Relaxed structures: AgCuAl

One point defect at a time was put into AgCuAl: Al vacancy; Cu vacancy. The perfect cell has 27 atoms. Its lattice was held, and the atoms relaxed.

A neutral Al vacancy in AgCuAl (P3m1), 27-atom cell, relaxed in PBEsol (GPAW):
{"group": "R3m", "cell": {"a": 8.43, "c": 19.226}, "sites": [["Ag", "9b", 0.2209, 0.1105, 0.1128], ["Ag", "9b", 0.2216, 0.1108, 0.7782], ["Ag", "9b", 0.2217, 0.4433, 0.112], ["Al", "3a", 0, 0, 0.3272], ["Al", "3a", 0, 0, 0.6602], ["Al", "18c", 0.0009, 0.33, 0.995], ["Cu", "9b", 0.1031, 0.5516, 0.2264], ["Cu", "9b", 0.1056, 0.2112, 0.8937], ["Cu", "9b", 0.1098, 0.5549, 0.8929]]}

A neutral Cu vacancy in AgCuAl (P3m1), 27-atom cell, relaxed in PBEsol (GPAW):
{"group": "R3m", "cell": {"a": 8.43, "c": 19.226}, "sites": [["Ag", "9b", 0.1109, 0.5554, 0.8955], ["Ag", "9b", 0.111, 0.222, 0.5544], ["Ag", "9b", 0.1111, 0.2222, 0.8902], ["Al", "9b", 0.2185, 0.1092, 0.4334], ["Al", "9b", 0.2214, 0.1107, 0.1102], ["Al", "9b", 0.222, 0.444, 0.4377], ["Cu", "3a", 0, 0, 0.0061], ["Cu", "3a", 0, 0, 0.6688], ["Cu", "18c", 0.0137, 0.3368, 0.6706]]}
